Relaxed structures: NiFe

In NiFe, one Ni atom in 16 was replaced by In or Pb. All runs used one cell of 32 atoms, in which the atoms and the lattice relaxed.

In substituting for Ni in NiFe (P4/mmm), 1 in 16, spin-polarized, relaxed in r2SCAN:
{"group": "I4/mmm", "cell": {"a": 10.08, "c": 7.211}, "sites": [["Fe", "16k", 0.1239, 0.3761, 0.25], ["Fe", "16m", 0.1294, 0.1294, 0.2638], ["In", "2a", 0, 0, 0], ["Ni", "2b", 0, 0, 0.5], ["Ni", "4c", 0, 0.5, 0], ["Ni", "8h", 0.2466, 0.2466, 0], ["Ni", "8i", 0, 0.2552, 0], ["Ni", "8j", 0, 0.2533, 0.5]]}

In substituting for Ni in NiFe (P4/mmm), 1 in 16, spin-polarized, relaxed in PBEsol:
{"group": "I4/mmm", "cell": {"a": 9.937, "c": 7.164}, "sites": [["Fe", "16k", 0.1241, 0.3759, 0.25], ["Fe", "16m", 0.1293, 0.1293, 0.2622], ["In", "2a", 0, 0, 0], ["Ni", "2b", 0, 0, 0.5], ["Ni", "4c", 0, 0.5, 0], ["Ni", "8h", 0.2471, 0.2471, 0], ["Ni", "8i", 0, 0.2564, 0], ["Ni", "8j", 0, 0.253, 0.5]]}

Pb substituting for Ni in NiFe (P4/mmm), 1 in 16, spin-polarized, relaxed in r2SCAN:
{"group": "I4/mmm", "cell": {"a": 10.098, "c": 7.253}, "sites": [["Fe", "16k", 0.1237, 0.3763, 0.25], ["Fe", "16m", 0.1305, 0.1305, 0.2672], ["Ni", "2b", 0, 0, 0.5], ["Ni", "4c", 0, 0.5, 0], ["Ni", "8h", 0.2463, 0.2463, 0], ["Ni", "8i", 0, 0.2573, 0], ["Ni", "8j", 0, 0.2541, 0.5], ["Pb", "2a", 0, 0, 0]]}

Pb substituting for Ni in NiFe (P4/mmm), 1 in 16, spin-polarized, relaxed in PBEsol:
{"group": "I4/mmm", "cell": {"a": 9.961, "c": 7.187}, "sites": [["Fe", "16k", 0.1238, 0.3762, 0.25], ["Fe", "16m", 0.1304, 0.1304, 0.265], ["Ni", "2b", 0, 0, 0.5], ["Ni", "4c", 0, 0.5, 0], ["Ni", "8h", 0.2469, 0.2469, 0], ["Ni", "8i", 0, 0.2585, 0], ["Ni", "8j", 0, 0.2539, 0.5], ["Pb", "2a", 0, 0, 0]]}
